Relaxed structures: LaPd5

Biaxial strain was applied to LaPd5 in the (0001) plane. Positive strain is tensile. The atoms and the rest of the lattice relaxed, so that the only stress is the imposed one.

LaPd5 (P6/mmm), relaxed in WC (Quantum ESPRESSO):
{"group": "P6/mmm", "cell": {"a": 5.318, "c": 4.435}, "sites": [["La", "1a", 0, 0, 0], ["Pd", "2c", "1/3", "2/3", 0], ["Pd", "3g", 0, 0.5, 0.5]]}

LaPd5 (P6/mmm), relaxed in SCAN (VASP):
{"group": "P6/mmm", "cell": {"a": 5.327, "c": 4.45}, "sites": [["La", "1a", 0, 0, 0], ["Pd", "2c", "1/3", "2/3", 0], ["Pd", "3g", 0, 0.5, 0.5]]}

LaPd5 (P6/mmm), -3% biaxial strain in the (0001) plane, relaxed in r2SCAN (VASP):
{"group": "P6/mmm", "cell": {"a": 5.188, "c": 4.584}, "sites": [["La", "1a", 0, 0, 0], ["Pd", "2c", "1/3", "2/3", 0], ["Pd", "3g", 0, 0.5, 0.5]]}

LaPd5 (P6/mmm), -3% biaxial strain in the (0001) plane, relaxed in PBE (VASP):
{"group": "P6/mmm", "cell": {"a": 5.219, "c": 4.61}, "sites": [["La", "1a", 0, 0, 0], ["Pd", "2c", "1/3", "2/3", 0], ["Pd", "3g", 0, 0.5, 0.5]]}

LaPd5 (P6/mmm), -3% biaxial strain in the (0001) plane, relaxed in SCAN (VASP):
{"group": "P6/mmm", "cell": {"a": 5.167, "c": 4.559}, "sites": [["La", "1a", 0, 0, 0], ["Pd", "2c", "1/3", "2/3", 0], ["Pd", "3g", 0, 0.5, 0.5]]}

LaPd5 (P6/mmm), -1.5% biaxial strain in the (0001) plane, relaxed in r2SCAN (VASP):
{"group": "P6/mmm", "cell": {"a": 5.268, "c": 4.531}, "sites": [["La", "1a", 0, 0, 0], ["Pd", "2c", "1/3", "2/3", 0], ["Pd", "3g", 0, 0.5, 0.5]]}

LaPd5 (P6/mmm), -1.5% biaxial strain in the (0001) plane, relaxed in PBE (VASP):
{"group": "P6/mmm", "cell": {"a": 5.3, "c": 4.56}, "sites": [["La", "1a", 0, 0, 0], ["Pd", "2c", "1/3", "2/3", 0], ["Pd", "3g", 0, 0.5, 0.5]]}

LaPd5 (P6/mmm), -1.5% biaxial strain in the (0001) plane, relaxed in SCAN (VASP):
{"group": "P6/mmm", "cell": {"a": 5.247, "c": 4.509}, "sites": [["La", "1a", 0, 0, 0], ["Pd", "2c", "1/3", "2/3", 0], ["Pd", "3g", 0, 0.5, 0.5]]}

LaPd5 (P6/mmm), +1.5% biaxial strain in the (0001) plane, relaxed in r2SCAN (VASP):
{"group": "P6/mmm", "cell": {"a": 5.428, "c": 4.413}, "sites": [["La", "1a", 0, 0, 0], ["Pd", "2c", "1/3", "2/3", 0], ["Pd", "3g", 0, 0.5, 0.5]]}

LaPd5 (P6/mmm), +1.5% biaxial strain in the (0001) plane, relaxed in PBE (VASP):
{"group": "P6/mmm", "cell": {"a": 5.462, "c": 4.446}, "sites": [["La", "1a", 0, 0, 0], ["Pd", "2c", "1/3", "2/3", 0], ["Pd", "3g", 0, 0.5, 0.5]]}

LaPd5 (P6/mmm), +1.5% biaxial strain in the (0001) plane, relaxed in SCAN (VASP):
{"group": "P6/mmm", "cell": {"a": 5.407, "c": 4.381}, "sites": [["La", "1a", 0, 0, 0], ["Pd", "2c", "1/3", "2/3", 0], ["Pd", "3g", 0, 0.5, 0.5]]}

LaPd5 (P6/mmm), +3% biaxial strain in the (0001) plane, relaxed in r2SCAN (VASP):
{"group": "P6/mmm", "cell": {"a": 5.508, "c": 4.35}, "sites": [["La", "1a", 0, 0, 0], ["Pd", "2c", "1/3", "2/3", 0], ["Pd", "3g", 0, 0.5, 0.5]]}

LaPd5 (P6/mmm), +3% biaxial strain in the (0001) plane, relaxed in PBE (VASP):
{"group": "P6/mmm", "cell": {"a": 5.542, "c": 4.387}, "sites": [["La", "1a", 0, 0, 0], ["Pd", "2c", "1/3", "2/3", 0], ["Pd", "3g", 0, 0.5, 0.5]]}

LaPd5 (P6/mmm), +3% biaxial strain in the (0001) plane, relaxed in WC (Quantum ESPRESSO):
{"group": "P6/mmm", "cell": {"a": 5.477, "c": 4.319}, "sites": [["La", "1a", 0, 0, 0], ["Pd", "2c", "1/3", "2/3", 0], ["Pd", "3g", 0, 0.5, 0.5]]}

LaPd5 (P6/mmm), +3% biaxial strain in the (0001) plane, relaxed in SCAN (VASP):
{"group": "P6/mmm", "cell": {"a": 5.487, "c": 4.32}, "sites": [["La", "1a", 0, 0, 0], ["Pd", "2c", "1/3", "2/3", 0], ["Pd", "3g", 0, 0.5, 0.5]]}

LaPd5 (P6/mmm), +3% biaxial strain in the (0001) plane, other dimensions held, relaxed in r2SCAN (VASP):
{"group": "P6/mmm", "cell": {"a": 5.508, "c": 4.475}, "sites": [["La", "1a", 0, 0, 0], ["Pd", "2c", "1/3", "2/3", 0], ["Pd", "3g", 0, 0.5, 0.5]]}

LaPd5 (P6/mmm), +3% biaxial strain in the (0001) plane, other dimensions held, relaxed in PBE (VASP):
{"group": "P6/mmm", "cell": {"a": 5.542, "c": 4.506}, "sites": [["La", "1a", 0, 0, 0], ["Pd", "2c", "1/3", "2/3", 0], ["Pd", "3g", 0, 0.5, 0.5]]}

LaPd5 (P6/mmm), +3% biaxial strain in the (0001) plane, other dimensions held, relaxed in SCAN (VASP):
{"group": "P6/mmm", "cell": {"a": 5.487, "c": 4.45}, "sites": [["La", "1a", 0, 0, 0], ["Pd", "2c", "1/3", "2/3", 0], ["Pd", "3g", 0, 0.5, 0.5]]}
